Crystal record: Li2CdZnF6 (R3)

The starting structure is that of NaCdF3 (R3c), with half of the Cd replaced by Zn and Na replaced by Li in one ordered arrangement.

PBEsol: plane-wave DFT (Quantum ESPRESSO), gave the structure
HSE06@PBE: hybrid DFT (GPAW), at the PBEsol geometry
SevenNet-l3i5: machine-learned potential, relaxed for itself

Band gap (eV): PBEsol gives 3.83, HSE06@PBE gives 6.29
Formation energy (eV/atom): PBEsol gives −2.503, SevenNet-l3i5 gives −2.556
Volume per atom (Å³): PBEsol gives 11.11, SevenNet-l3i5 gives 11.78
Bulk modulus (GPa): SevenNet-l3i5 gives 53
Harmonic-mean electron mass (m_e): PBEsol gives 0.527
Highest TO phonon at Γ (cm⁻¹): PBEsol gives 453, SevenNet-l3i5 gives 432

In PBEsol the gap is direct; the valence edge is mainly F p and Zn d.

At 0 K, PBEsol finds no imaginary vibration at the zone centre.

The crystal is trigonal (R3). Its primitive cell in extended XYZ format, in Å:
10
Lattice="4.0712 -2.7793 2.6142 0.496 -5.5576 0 4.0712 -2.7793 -2.6142" pbc="T T T"
Li 2.562 -3.297 0
Li 6.839 -8.8 0
F 3.4 -4.426 -1.667
F 2.297 -5.283 0.86
F 4.577 -3.511 0.807
F 3.571 -7.355 -1.086
F 6.319 -5.219 -0.923
F 4.834 -6.373 2.01
Zn 0.01 -0.013 0
Cd 4.395 -5.656 0

Li has 6 F at 1.92 to 2.18 Å; Zn has 6 F at 2.01 to 2.08 Å; Cd has 6 F at 2.18 to 2.30 Å.

Computing times, on virtual CPUs of a shared server
Method | k-points | One run
PBEsol (Quantum ESPRESSO) | 6×6×6 | 2.4 min on 2 CPUs
HSE06@PBE (GPAW) | 3×3×3 | not given
SevenNet-l3i5 | n/a | under 1 s on 1 CPU
One run is the wall time to compute the 10-atom cell from scratch, at fixed geometry with those k-points, plus any analysis of its bands, orbitals and charges, which differs between methods.